GeBi2Sb2Se7 (P-3m1)

GeBi2Sb2Se7 was modelled from GeBi2Sb2Te7 (P-3m1; itself made from GeBi4Te7 by substitution) by replacing Te by Se.

rev-vdW-DF2: plane-wave DFT (VASP), gave the structure
HSE06@PBE: hybrid DFT (GPAW), at the rev-vdW-DF2 geometry
GLLB-SC: DFT with a model potential (GPAW), at the rev-vdW-DF2 geometry

Computing times, on virtual CPUs of a shared server
Method | k-points | One run
rev-vdW-DF2 (VASP) | 8×8×1 | not given
GLLB-SC (GPAW) | 8×8×1 | 89 s on 2 CPUs
HSE06@PBE (GPAW) | 4×4×1 | 77 s on 4 CPUs
One run is the wall time to compute the 12-atom cell from scratch, at fixed geometry with those k-points, plus any analysis of its bands, orbitals and charges, which differs between methods.

The HSE06@PBE k-mesh misses a band edge, which was reached by a step of 0.44 eV along the rev-vdW-DF2 bands. Spin-orbit coupling is left out of the properties listed below, though the crystal holds Bi.

data_GeBi2Sb2Se7
_symmetry_space_group_name_H-M 'P-3m1'
_symmetry_Int_Tables_number 164
_cell_length_a 4.094
_cell_length_b 4.094
_cell_length_c 22.379
_cell_angle_alpha 90
_cell_angle_beta 90
_cell_angle_gamma 120
loop_
_atom_site_label
_atom_site_fract_x
_atom_site_fract_y
_atom_site_fract_z
Ge1 0 0 0
Sb1 0.6667 0.3333 0.1548
Se1 0.3333 0.6667 0.0706
Se2 0 0 0.5
Se3 0 0 0.2238
Se4 0.3333 0.6667 0.3397
Bi1 0.6667 0.3333 0.4121

Ge has 6 Se at 2.84 Å; Bi has 6 Se at 2.87 to 3.08 Å; Sb has 6 Se at 2.82 to 3.02 Å.

Property | Method and value
Band gap (eV) | rev-vdW-DF2 gives 0.07, HSE06@PBE gives 0.27, GLLB-SC gives 0.43
Formation energy (eV/atom) | rev-vdW-DF2 gives −0.316
Volume per atom (Å³) | rev-vdW-DF2 gives 27.07
Harmonic-mean electron mass (m_e) | GLLB-SC gives 0.152
Harmonic-mean hole mass (m_e) | GLLB-SC gives 0.16

The rev-vdW-DF2 gap is so narrow that the bands may be crossed or inverted.